Relaxed structures: Cs2PtF6

The amount of Sr in Cs2PtF6 was varied, by putting it in place of one Cs atom in cells of 27 and 18 atoms. In each cell the atoms and the lattice relaxed.

Cs2PtF6 (P-3m1), relaxed in r2SCAN (VASP):
{"group": "P-3m1", "cell": {"a": 6.23, "c": 4.981}, "sites": [["Cs", "2d", "1/3", "2/3", 0.7052], ["F", "6i", 0.152, 0.3039, 0.2154], ["Pt", "1a", 0, 0, 0]]}

Sr substituting for Cs in Cs2PtF6 (P-3m1), 16.7% Sr, spin-polarized, relaxed in r2SCAN (VASP):
{"group": "R3", "cell": {"a": 10.574, "c": 15.166}, "sites": [["Cs", "3a", 0, 0, 0.5753], ["Cs", "3a", 0, 0, 0.9032], ["Cs", "9b", 0.0005, 0.6597, 0.4324], ["F", "9b", 0.0059, 0.1847, 0.0677], ["F", "9b", 0.0363, 0.5145, 0.928], ["F", "9b", 0.1452, 0.3347, 0.5903], ["F", "9b", 0.1506, 0.4797, 0.4016], ["F", "9b", 0.1553, 0.0019, 0.4022], ["F", "9b", 0.1823, 0.3678, 0.9279], ["Pt", "9b", 0.0149, 0.3466, 0.998], ["Sr", "3a", 0, 0, 0.2768]]}

Sr substituting for Cs in Cs2PtF6 (P-3m1), 16.7% Sr, spin-polarized, relaxed in PBEsol (VASP):
{"group": "R3", "cell": {"a": 10.498, "c": 15.322}, "sites": [["Cs", "3a", 0, 0, 0.2426], ["Cs", "3a", 0, 0, 0.5716], ["Cs", "9b", 0.0087, 0.6748, 0.4327], ["F", "9b", 0.0052, 0.1837, 0.732], ["F", "9b", 0.0368, 0.5168, 0.5959], ["F", "9b", 0.1446, 0.3343, 0.2565], ["F", "9b", 0.152, 0.4815, 0.0666], ["F", "9b", 0.156, 0.0015, 0.0695], ["F", "9b", 0.1836, 0.3693, 0.5953], ["Pt", "9b", 0.0147, 0.3472, 0.6641], ["Sr", "3a", 0, 0, 0.948]]}

Sr substituting for Cs in Cs2PtF6 (P-3m1), 25% Sr, spin-polarized, relaxed in r2SCAN (VASP):
18
Lattice="6.2799 -0.1882 0.0649 -3.3007 5.3557 -0.0986 0.1179 -0.1447 9.7033" pbc="T T T"
Pt 0.019 0.032 0.123
F -1.773 4.019 1.021
Sr 2.872 2.001 1.061
F 0.314 1.645 1.238
F 1.605 4.259 1.151
Cs -0.132 3.482 3.427
F 3.023 3.411 3.621
F 1.502 0.711 3.667
F 4.926 0.556 3.752
Pt 3.044 5.065 4.705
F 1.643 4.281 5.82
F -1.843 4.432 5.751
F 0.069 1.497 5.856
Cs 3.179 1.543 6.287
Cs -0.062 3.437 8.273
F 2.944 3.401 8.686
F 1.63 0.743 8.814
F 4.532 0.868 9.199

Sr substituting for Cs in Cs2PtF6 (P-3m1), 25% Sr, spin-polarized, relaxed in PBEsol (VASP):
18
Lattice="6.2249 -0.1702 0.0611 -3.2573 5.3169 -0.1257 0.1075 -0.1954 9.8516" pbc="T T T"
Pt 0.045 0.036 0.121
Sr 2.872 2.026 0.958
F -1.712 3.973 0.982
F 1.627 4.254 1.127
F 0.367 1.622 1.257
Cs -0.129 3.431 3.449
F 2.997 3.38 3.69
F 1.465 0.679 3.802
F 4.853 0.545 3.868
Pt 3.003 5.009 4.792
F -1.825 4.348 5.824
F 1.59 4.214 5.884
F 0.03 1.459 5.976
Cs 3.119 1.513 6.332
Cs -0.061 3.382 8.358
F 2.916 3.357 8.781
F 1.619 0.703 8.936
F 4.53 0.832 9.3
